W6Ag (R-3)

The starting structure is that of W (Im-3m), with 1/7 of the W replaced by Ag in one ordered arrangement.

r2SCAN: meta-GGA DFT (our DFT code), gave the structure
HSE06: hybrid DFT (our DFT code), at the r2SCAN geometry
PBEsol: plane-wave DFT (our DFT code), relaxed for itself
PET-OMAD-S: machine-learned potential, relaxed for itself

Computing times, on virtual CPUs of a shared AMD EPYC server
Method | k-points | One run
r2SCAN (our DFT code) | 15×15×15 | 3 min on 4 CPUs
r2SCAN (VASP) | 15×15×15 | not given
PBEsol (our DFT code) | 15×15×15 | 79 s on 4 CPUs
TM (VASP) | 15×15×15 | not given
r2SCAN+rVV10 (our DFT code) | 15×15×15 | 2.4 min on 2 CPUs
HSE06 (our DFT code) | 14×14×14 | 1.8 min on 16 CPUs
PET-OMAD-S | n/a | under 1 s on 1 CPU
One run is the wall time to compute the 7-atom cell from scratch, at fixed geometry with those k-points, plus any analysis of its bands, orbitals and charges, which differs between methods.

HSE06 tends to make a metal's bands too wide and its moments too large, so a GGA is often nearer to measurement. The density of states is a broadened average over interpolated bands, and can be 20% or more from the value at the Fermi level itself.

The crystal is trigonal (R-3). Its primitive cell in extended XYZ format, in Å:
7
Lattice="0 0 2.7082 5.9886 3.4575 0.9027 -5.9886 3.4575 0.9027" pbc="T T T"
Ag 0 0 1.354
W 1.727 1.985 2.268
W 0.856 4.427 1.365
W -0.856 2.488 3.149
W -1.727 4.93 2.246
W 3.406 3.961 3.17
W -3.406 2.954 1.343

Property | r2SCAN | HSE06 | PBEsol | PET-OMAD-S
Formation energy (eV/atom) | 0.303 | n/a | 0.268 | 0.260
Volume per atom (Å³) | 16.02 | n/a | 15.79 | 15.78
Bulk modulus (GPa) | n/a | n/a | 290 | 276
Density of states at E_F (states/eV per atom) | 0.52 | 0.38 | 0.58 | n/a
Shear modulus (GPa) | n/a | n/a | 113 | 96
Debye temperature from elasticity (K) | n/a | n/a | 331 | 306
Highest phonon at Γ (cm⁻¹) | n/a | n/a | 197 | 197

It has no band gap in r2SCAN, and the states at the Fermi level are mainly W d. It has none in HSE06 either.

At 0 K, PBEsol finds it unstable, with imaginary vibration at the zone centre (down to 28i cm⁻¹). In r2SCAN it is unstable against its elements.